Relaxed structures: Ga2SbAs

Biaxial strain was applied to Ga2SbAs in the (001) plane. Positive strain is tensile. The atoms and the rest of the lattice relaxed, so that the only stress is the imposed one.

Ga2SbAs (P-4m2), -0.5% biaxial strain in the (001) plane, relaxed in PBE (VASP):
{"group": "P-4m2", "cell": {"a": 4.214, "c": 6.008}, "sites": [["As", "1a", 0, 0, 0], ["Ga", "2g", 0, 0.5, 0.233], ["Sb", "1c", 0.5, 0.5, 0.5]]}

Ga2SbAs (P-4m2), +0.5% biaxial strain in the (001) plane, relaxed in PBE (VASP):
{"group": "P-4m2", "cell": {"a": 4.256, "c": 5.958}, "sites": [["As", "1a", 0, 0, 0], ["Ga", "2g", 0, 0.5, 0.2331], ["Sb", "1c", 0.5, 0.5, 0.5]]}

Ga2SbAs (P-4m2), +1% biaxial strain in the (001) plane, relaxed in PBE (VASP):
{"group": "P-4m2", "cell": {"a": 4.277, "c": 5.93}, "sites": [["As", "1a", 0, 0, 0], ["Ga", "2g", 0, 0.5, 0.2332], ["Sb", "1c", 0.5, 0.5, 0.5]]}

Ga2SbAs (P-4m2), +1% biaxial strain in the (001) plane, other dimensions held, relaxed in PBE (VASP):
{"group": "P-4m2", "cell": {"a": 4.277, "c": 5.983}, "sites": [["As", "1a", 0, 0, 0], ["Ga", "2g", 0, 0.5, 0.2333], ["Sb", "1c", 0.5, 0.5, 0.5]]}
